Relaxed structures: Si4C3Ge

In Si4C3Ge, every Si atom was replaced by Sn or Pb. Each began in the structure of Si4C3Ge, and the atoms and the lattice relaxed within its symmetry.

Si4C3Ge (P3m1), unstable to distortion according to a learned potential, relaxed in rVV10:
{"group": "P3m1", "cell": {"a": 3.068, "c": 13.488}, "sites": [["C", "1a", 0, 0, 0.9992], ["C", "1b", "1/3", "2/3", 0.1878], ["C", "1c", "2/3", "1/3", 0.8097], ["Ge", "1a", 0, 0, 0.5737], ["Si", "1a", 0, 0, 0.1401], ["Si", "1a", 0, 0, 0.7613], ["Si", "1b", "1/3", "2/3", 0.3292], ["Si", "1c", "2/3", "1/3", 0.9511]]}
